Computed properties of SiCP2 (Pmn21)

This crystal was built from CN (Pnnm) by replacing 50% of the C by Si in an ordered pattern, then replacing N by P.

Method
r2SCAN+D3(BJ): meta-GGA DFT (VASP), gave the structure
RPA@r2SCAN: random-phase approximation (VASP), at the r2SCAN+D3(BJ) geometry
HLE17: meta-GGA DFT (VASP), at the r2SCAN+D3(BJ) geometry

Computing times, on virtual CPUs of a shared Intel Xeon server
Method | k-points | One run
r2SCAN+D3(BJ) (VASP) | 7×5×12 | not given
r2SCAN+D3(BJ) (GPAW) | 7×5×12 | 2.8 min on 8 CPUs
HLE17 (VASP) | 7×5×12 | not given
HSE06+D3(BJ) (VASP) | 8×6×12 | not given
RPA@r2SCAN (VASP) | n/a | not given
One run is the wall time to compute the 8-atom cell from scratch, at fixed geometry with those k-points, plus any analysis of its bands, orbitals and charges, which differs between methods. HSE06+D3(BJ) (VASP) takes its exact exchange from every second k-point along each axis. The RPA's time for a cell covers about twenty starts of its program, on the primitive cell and several k-meshes, which count as one run.

The formation energy's elemental references include diamond-cubic C and orthorhombic P. The RPA's numerical error is about 5 meV per atom in a crystal with a clear gap and 15 in one without, or at times three times that, so it doesn't resolve smaller differences. HLE17 is the meta-GGA TPSS with its exchange raised by a quarter and its correlation halved, for band gaps. The density of states is a broadened average over interpolated bands, and can be 20% or more from the value at the Fermi level itself.

Structure
The crystal is orthorhombic (Pmn21). Its primitive cell in extended XYZ format, in Å:
8
Lattice="5.495 0 0 0 6.5694 0 0 0 3.2214" pbc="T T T"
Si 0.279 0.899 0
Si 2.469 4.183 1.611
C 5.277 5.61 0
C 2.966 2.325 1.611
P 1.001 4.23 0
P 4.055 2.4 0
P 4.187 5.685 1.611
P 1.747 0.945 1.611

Stability
In r2SCAN+D3(BJ) it is unstable against its elements.

Properties
Band gap (eV): r2SCAN+D3(BJ) gives 0.00, HLE17 gives 0.31
Formation energy (eV/atom): r2SCAN+D3(BJ) gives 0.360, RPA@r2SCAN gives 0.380
Volume per atom (Å³): r2SCAN+D3(BJ) gives 14.54
Density of states at E_F (states/eV per atom): r2SCAN+D3(BJ) gives 0.06

It has no band gap in r2SCAN+D3(BJ).